Crystal record: HfTi3N4Se2 (Cm)

HfTi3N4Se2 was derived from Ti2N2S (P-3m1) by replacing S by Se, then replacing 25% of the Ti by Hf in an ordered pattern.

We optimised the atoms and lattice with plane-wave r2SCAN in our DFT code, keeping the symmetry. For comparison we relaxed it with PBEsol (our DFT code) and the machine-learned potential PET-OMat-S.

Computing times, on virtual CPUs of a shared AMD EPYC server
Method | k-points | One run
r2SCAN (our DFT code) | 10×10×10 | 3.9 min on 2 CPUs
r2SCAN (VASP) | 10×10×10 | not given
PBEsol (our DFT code) | 10×10×10 | 2.3 min on 2 CPUs
HSE06 (our DFT code) | 10×10×10 | 7.2 min on 16 CPUs
PET-OMat-S | n/a | under 1 s on 1 CPU
One run is the wall time to compute the 10-atom cell from scratch, at fixed geometry with those k-points, plus any analysis of its bands, orbitals and charges, which differs between methods.

The density of states is a broadened average over interpolated bands, and can be 20% or more from the value at the Fermi level itself.

The crystal is monoclinic (Cm). Its primitive cell in fractional coordinates:
a, b, c = 3.478, 5.997, 7.323 Å; α, β, γ = 114.39°, 103.74°, 90°
N 0.8156 0.1484 0.6313
N 0.3191 0.6521 0.6381
N 0.1856 0.8394 0.3712
N 0.6874 0.3654 0.3748
Se 0.9988 0.0072 0.9975
Se 0.4936 0.4911 0.9872
Hf 0.6478 0.9799 0.2956
Ti 0.1637 0.4956 0.3275
Ti 0.343 0.0113 0.686
Ti 0.8454 0.5096 0.6907

Method | Formation energy (eV/atom) | Volume per atom (Å³) | Bulk modulus (GPa) | Density of states within 0.4 eV of E_F (states/eV per atom)
r2SCAN | −1.584 | 13.43 | n/a | 0.10
PBEsol | −1.474 | 13.14 | n/a | 0.14
PET-OMat-S | −1.389 | 13.64 | 144 | n/a

It has no band gap in r2SCAN, and the states at the Fermi level are mainly Ti d and Se p.

At 0 K, PET-OMat-S finds no imaginary vibration in a supercell of 80 atoms. Its r2SCAN energy of mixing from Ti2N2Se and Hf2N2Se in the P-3m1 structure is +19 meV/atom.